Relaxed structures: Fe2Pd3Pt2Ni

A uniaxial stress strained Fe2Pd3Pt2Ni along [010]. Positive strain is tensile. Indices refer to the conventional cell of the ordered crystal (Amm2). On the tetragonal axes of the simpler crystal in which Pd and Ni aren't told apart, [010] is of the type <100>. The atoms and the rest of the lattice relaxed, so that the only stress is the imposed one.

Fe2Pd3Pt2Ni (Amm2), spin-polarized, relaxed in SOGGA (VASP):
{"group": "Amm2", "cell": {"a": 2.677, "b": 5.353, "c": 14.918}, "sites": [["Fe", "4d", 0, 0.2376, 0.9964], ["Ni", "2b", 0.5, 0, 0.8817], ["Pd", "2b", 0.5, 0, 0.1185], ["Pd", "2b", 0.5, 0, 0.3845], ["Pd", "2b", 0.5, 0, 0.6149], ["Pt", "4d", 0, 0.2457, 0.7538]]}

Fe2Pd3Pt2Ni (Amm2), spin-polarized, relaxed in r2SCAN (VASP):
{"group": "Amm2", "cell": {"a": 2.714, "b": 5.417, "c": 15.159}, "sites": [["Fe", "4d", 0, 0.2368, 0.9964], ["Ni", "2b", 0.5, 0, 0.8813], ["Pd", "2b", 0.5, 0, 0.1186], ["Pd", "2b", 0.5, 0, 0.3846], ["Pd", "2b", 0.5, 0, 0.6145], ["Pt", "4d", 0, 0.2455, 0.7541]]}

Fe2Pd3Pt2Ni (Amm2), -1.5% uniaxial strain along [010], spin-polarized, relaxed in PBEsol (VASP):
{"group": "Amm2", "cell": {"a": 2.686, "b": 5.293, "c": 15.117}, "sites": [["Fe", "4d", 0, 0.2381, 0.9964], ["Ni", "2b", 0.5, 0, 0.882], ["Pd", "2b", 0.5, 0, 0.1182], ["Pd", "2b", 0.5, 0, 0.3846], ["Pd", "2b", 0.5, 0, 0.6149], ["Pt", "4d", 0, 0.2464, 0.7538]]}

Fe2Pd3Pt2Ni (Amm2), -1.5% uniaxial strain along [010], spin-polarized, relaxed in SOGGA (VASP):
{"group": "Amm2", "cell": {"a": 2.676, "b": 5.273, "c": 15.064}, "sites": [["Fe", "4d", 0, 0.2387, 0.9965], ["Ni", "2b", 0.5, 0, 0.8816], ["Pd", "2b", 0.5, 0, 0.1184], ["Pd", "2b", 0.5, 0, 0.3843], ["Pd", "2b", 0.5, 0, 0.6153], ["Pt", "4d", 0, 0.2465, 0.7537]]}

Fe2Pd3Pt2Ni (Amm2), -1.5% uniaxial strain along [010], spin-polarized, relaxed in r2SCAN (VASP):
{"group": "Amm2", "cell": {"a": 2.714, "b": 5.336, "c": 15.306}, "sites": [["Fe", "4d", 0, 0.2377, 0.9965], ["Ni", "2b", 0.5, 0, 0.8811], ["Pd", "2b", 0.5, 0, 0.1185], ["Pd", "2b", 0.5, 0, 0.3845], ["Pd", "2b", 0.5, 0, 0.6148], ["Pt", "4d", 0, 0.2463, 0.754]]}

Fe2Pd3Pt2Ni (Amm2), -3% uniaxial strain along [010], spin-polarized, relaxed in PBEsol (VASP):
{"group": "Amm2", "cell": {"a": 2.685, "b": 5.212, "c": 15.265}, "sites": [["Fe", "4d", 0, 0.2389, 0.9964], ["Ni", "2b", 0.5, 0, 0.8819], ["Pd", "2b", 0.5, 0, 0.118], ["Pd", "2b", 0.5, 0, 0.3845], ["Pd", "2b", 0.5, 0, 0.6152], ["Pt", "4d", 0, 0.247, 0.7537]]}

Fe2Pd3Pt2Ni (Amm2), -3% uniaxial strain along [010], spin-polarized, relaxed in SOGGA (VASP):
{"group": "Amm2", "cell": {"a": 2.675, "b": 5.193, "c": 15.21}, "sites": [["Fe", "4d", 0, 0.2396, 0.9965], ["Ni", "2b", 0.5, 0, 0.8816], ["Pd", "2b", 0.5, 0, 0.1182], ["Pd", "2b", 0.5, 0, 0.3842], ["Pd", "2b", 0.5, 0, 0.6156], ["Pt", "4d", 0, 0.2471, 0.7537]]}

Fe2Pd3Pt2Ni (Amm2), -3% uniaxial strain along [010], spin-polarized, relaxed in r2SCAN (VASP):
{"group": "Amm2", "cell": {"a": 2.714, "b": 5.255, "c": 15.449}, "sites": [["Fe", "4d", 0, 0.2381, 0.9966], ["Ni", "2b", 0.5, 0, 0.881], ["Pd", "2b", 0.5, 0, 0.1184], ["Pd", "2b", 0.5, 0, 0.3845], ["Pd", "2b", 0.5, 0, 0.615], ["Pt", "4d", 0, 0.247, 0.754]]}

Fe2Pd3Pt2Ni (Amm2), -4.5% uniaxial strain along [010], spin-polarized, relaxed in PBEsol (VASP):
{"group": "Amm2", "cell": {"a": 2.685, "b": 5.131, "c": 15.408}, "sites": [["Fe", "4d", 0, 0.2398, 0.9965], ["Ni", "2b", 0.5, 0, 0.8819], ["Pd", "2b", 0.5, 0, 0.1179], ["Pd", "2b", 0.5, 0, 0.3844], ["Pd", "2b", 0.5, 0, 0.6154], ["Pt", "4d", 0, 0.2475, 0.7537]]}

Fe2Pd3Pt2Ni (Amm2), -4.5% uniaxial strain along [010], spin-polarized, relaxed in SOGGA (VASP):
{"group": "Amm2", "cell": {"a": 2.674, "b": 5.112, "c": 15.352}, "sites": [["Fe", "4d", 0, 0.2404, 0.9966], ["Ni", "2b", 0.5, 0, 0.8816], ["Pd", "2b", 0.5, 0, 0.1182], ["Pd", "2b", 0.5, 0, 0.3841], ["Pd", "2b", 0.5, 0, 0.6158], ["Pt", "4d", 0, 0.2476, 0.7536]]}

Fe2Pd3Pt2Ni (Amm2), -4.5% uniaxial strain along [010], spin-polarized, relaxed in r2SCAN (VASP):
{"group": "Amm2", "cell": {"a": 2.714, "b": 5.174, "c": 15.594}, "sites": [["Fe", "4d", 0, 0.2385, 0.9966], ["Ni", "2b", 0.5, 0, 0.881], ["Pd", "2b", 0.5, 0, 0.1184], ["Pd", "2b", 0.5, 0, 0.3845], ["Pd", "2b", 0.5, 0, 0.6151], ["Pt", "4d", 0, 0.2475, 0.7539]]}

Fe2Pd3Pt2Ni (Amm2), -4.5% uniaxial strain along [010], other dimensions held, spin-polarized, relaxed in PBEsol (VASP):
{"group": "Amm2", "cell": {"a": 2.687, "b": 5.131, "c": 14.97}, "sites": [["Fe", "4d", 0, 0.2385, 0.9963], ["Ni", "2b", 0.5, 0, 0.8822], ["Pd", "2b", 0.5, 0, 0.1179], ["Pd", "2b", 0.5, 0, 0.3849], ["Pd", "2b", 0.5, 0, 0.6148], ["Pt", "4d", 0, 0.2471, 0.7538]]}

Fe2Pd3Pt2Ni (Amm2), -4.5% uniaxial strain along [010], other dimensions held, spin-polarized, relaxed in SOGGA (VASP):
{"group": "Amm2", "cell": {"a": 2.677, "b": 5.112, "c": 14.922}, "sites": [["Fe", "4d", 0, 0.239, 0.9964], ["Ni", "2b", 0.5, 0, 0.8819], ["Pd", "2b", 0.5, 0, 0.1181], ["Pd", "2b", 0.5, 0, 0.3846], ["Pd", "2b", 0.5, 0, 0.6152], ["Pt", "4d", 0, 0.2471, 0.7537]]}

Fe2Pd3Pt2Ni (Amm2), -4.5% uniaxial strain along [010], other dimensions held, spin-polarized, relaxed in r2SCAN (VASP):
{"group": "Amm2", "cell": {"a": 2.714, "b": 5.174, "c": 15.16}, "sites": [["Fe", "4d", 0, 0.2376, 0.9964], ["Ni", "2b", 0.5, 0, 0.8814], ["Pd", "2b", 0.5, 0, 0.1183], ["Pd", "2b", 0.5, 0, 0.3849], ["Pd", "2b", 0.5, 0, 0.6147], ["Pt", "4d", 0, 0.2471, 0.754]]}
